Relaxed structures: V2Ir9Cu

One point defect at a time was put into V2Ir9Cu: V-on-Cu antisite; Ir vacancy (site 3 of 4); Ir vacancy (site 4 of 4). The perfect cell has 48 atoms. Its lattice was held, and the atoms relaxed.

V2Ir9Cu (P4/mmm), relaxed in r2SCAN:
{"group": "P4/mmm", "cell": {"a": 3.807, "c": 11.418}, "sites": [["Cu", "1a", 0, 0, 0], ["Ir", "1c", 0.5, 0.5, 0], ["Ir", "2e", 0, 0.5, 0.5], ["Ir", "2h", 0.5, 0.5, 0.335], ["Ir", "4i", 0, 0.5, 0.1709], ["V", "2g", 0, 0, 0.3267]]}

V2Ir9Cu (P4/mmm), relaxed in PBEsol:
{"group": "P4/mmm", "cell": {"a": 3.79, "c": 11.382}, "sites": [["Cu", "1a", 0, 0, 0], ["Ir", "1c", 0.5, 0.5, 0], ["Ir", "2e", 0, 0.5, 0.5], ["Ir", "2h", 0.5, 0.5, 0.3348], ["Ir", "4i", 0, 0.5, 0.1708], ["V", "2g", 0, 0, 0.3273]]}

A neutral V-on-Cu antisite in V2Ir9Cu (P4/mmm), 48-atom cell, relaxed in r2SCAN:
{"group": "I4/mmm", "cell": {"a": 7.615, "c": 22.837}, "sites": [["Cu", "2b", 0, 0, 0.5], ["Cu", "4c", 0, 0.5, 0], ["Ir", "8h", 0.25, 0.25, 0], ["Ir", "16m", 0.2496, 0.2496, 0.1672], ["Ir", "16n", 0, 0.2467, 0.0846], ["Ir", "16n", 0, 0.2509, 0.2497], ["Ir", "16n", 0, 0.2526, 0.4148], ["V", "2a", 0, 0, 0], ["V", "4e", 0, 0, 0.1635], ["V", "4e", 0, 0, 0.3384], ["V", "8g", 0, 0.5, 0.166]]}

A neutral V-on-Cu antisite in V2Ir9Cu (P4/mmm), 48-atom cell, relaxed in PBEsol:
{"group": "I4/mmm", "cell": {"a": 7.58, "c": 22.764}, "sites": [["Cu", "2b", 0, 0, 0.5], ["Cu", "4c", 0, 0.5, 0], ["Ir", "8h", 0.2499, 0.2499, 0.5], ["Ir", "16m", 0.2497, 0.2497, 0.1672], ["Ir", "16n", 0, 0.2468, 0.0845], ["Ir", "16n", 0, 0.2508, 0.2497], ["Ir", "16n", 0, 0.2522, 0.4148], ["V", "2a", 0, 0, 0], ["V", "4e", 0, 0, 0.1639], ["V", "4e", 0, 0, 0.3379], ["V", "8g", 0, 0.5, 0.1659]]}

A neutral Ir vacancy (site 3 of 4) in V2Ir9Cu (P4/mmm), 48-atom cell, relaxed in r2SCAN:
{"group": "I4mm", "cell": {"a": 7.615, "c": 22.837}, "sites": [["Cu", "8c", 0.2495, 0.2495, 0.7503], ["Ir", "2a", 0, 0, 0.0833], ["Ir", "2a", 0, 0, 0.2504], ["Ir", "2a", 0, 0, 0.5814], ["Ir", "2a", 0, 0, 0.7487], ["Ir", "2a", 0, 0, 0.9174], ["Ir", "4b", 0, 0.5, 0.0803], ["Ir", "4b", 0, 0.5, 0.2522], ["Ir", "4b", 0, 0.5, 0.4171], ["Ir", "8d", 0, 0.243, 0.337], ["Ir", "8d", 0, 0.2463, 0.4982], ["Ir", "8d", 0, 0.249, 0.8356], ["Ir", "8d", 0, 0.2491, 0.9999], ["Ir", "8d", 0, 0.2512, 0.6636], ["Ir", "8d", 0, 0.2524, 0.1648], ["V", "8c", 0.2482, 0.2482, 0.414], ["V", "8c", 0.249, 0.249, 0.0872]]}

A neutral Ir vacancy (site 3 of 4) in V2Ir9Cu (P4/mmm), 48-atom cell, relaxed in PBEsol:
{"group": "I4mm", "cell": {"a": 7.58, "c": 22.764}, "sites": [["Cu", "8c", 0.2496, 0.2496, 0.7503], ["Ir", "2a", 0, 0, 0.0833], ["Ir", "2a", 0, 0, 0.2503], ["Ir", "2a", 0, 0, 0.5815], ["Ir", "2a", 0, 0, 0.7488], ["Ir", "2a", 0, 0, 0.9174], ["Ir", "4b", 0, 0.5, 0.0805], ["Ir", "4b", 0, 0.5, 0.252], ["Ir", "4b", 0, 0.5, 0.4171], ["Ir", "8d", 0, 0.2431, 0.3368], ["Ir", "8d", 0, 0.2464, 0.4983], ["Ir", "8d", 0, 0.2492, 0.8356], ["Ir", "8d", 0, 0.2492, 0.9998], ["Ir", "8d", 0, 0.2511, 0.6638], ["Ir", "8d", 0, 0.2523, 0.1649], ["V", "8c", 0.248, 0.248, 0.4143], ["V", "8c", 0.2492, 0.2492, 0.0867]]}

A neutral Ir vacancy (site 4 of 4) in V2Ir9Cu (P4/mmm), 48-atom cell, relaxed in r2SCAN:
{"group": "Imm2", "cell": {"a": 7.615, "b": 7.615, "c": 22.837}, "sites": [["Cu", "4c", 0.2442, 0.5, 0.2522], ["Cu", "4c", 0.249, 0.5, 0.75], ["Ir", "2a", 0, 0, 0.167], ["Ir", "2a", 0, 0, 0.3367], ["Ir", "2a", 0, 0, 0.4981], ["Ir", "2a", 0, 0, 0.664], ["Ir", "2a", 0, 0, 0.8356], ["Ir", "2a", 0, 0, 0.998], ["Ir", "2b", 0, 0.5, 0.0007], ["Ir", "2b", 0, 0.5, 0.165], ["Ir", "2b", 0, 0.5, 0.4992], ["Ir", "2b", 0, 0.5, 0.6646], ["Ir", "2b", 0, 0.5, 0.8347], ["Ir", "4d", 0, 0.2454, 0.7492], ["Ir", "4d", 0, 0.2469, 0.083], ["Ir", "4d", 0, 0.2487, 0.582], ["Ir", "4d", 0, 0.2514, 0.9174], ["Ir", "4d", 0, 0.2529, 0.2524], ["Ir", "4d", 0, 0.2547, 0.4161], ["Ir", "8e", 0.2476, 0.2502, 0.3342], ["Ir", "8e", 0.2495, 0.2497, 0.6644], ["Ir", "8e", 0.2496, 0.2497, 0.9996], ["V", "4c", 0.2485, 0, 0.914], ["V", "4c", 0.2486, 0.5, 0.5873], ["V", "4c", 0.2489, 0.5, 0.087], ["V", "4c", 0.2497, 0.5, 0.9136]]}

A neutral Ir vacancy (site 4 of 4) in V2Ir9Cu (P4/mmm), 48-atom cell, relaxed in PBEsol:
{"group": "Imm2", "cell": {"a": 7.58, "b": 7.58, "c": 22.764}, "sites": [["Cu", "4c", 0.2445, 0.5, 0.2521], ["Cu", "4c", 0.2492, 0.5, 0.75], ["Ir", "2a", 0, 0, 0.1668], ["Ir", "2a", 0, 0, 0.3364], ["Ir", "2a", 0, 0, 0.4983], ["Ir", "2a", 0, 0, 0.6642], ["Ir", "2a", 0, 0, 0.8355], ["Ir", "2a", 0, 0, 0.9981], ["Ir", "2b", 0, 0.5, 0.0006], ["Ir", "2b", 0, 0.5, 0.1651], ["Ir", "2b", 0, 0.5, 0.4992], ["Ir", "2b", 0, 0.5, 0.6647], ["Ir", "2b", 0, 0.5, 0.8347], ["Ir", "4d", 0, 0.2458, 0.7494], ["Ir", "4d", 0, 0.2473, 0.083], ["Ir", "4d", 0, 0.2488, 0.5821], ["Ir", "4d", 0, 0.2511, 0.9173], ["Ir", "4d", 0, 0.253, 0.2522], ["Ir", "4d", 0, 0.254, 0.4161], ["Ir", "8e", 0.2474, 0.2506, 0.3342], ["Ir", "8e", 0.2496, 0.2497, 0.9996], ["Ir", "8e", 0.2496, 0.2497, 0.6646], ["V", "4c", 0.2489, 0.5, 0.587], ["V", "4c", 0.2491, 0.5, 0.0866], ["V", "4c", 0.2492, 0, 0.914], ["V", "4c", 0.2498, 0.5, 0.9138]]}
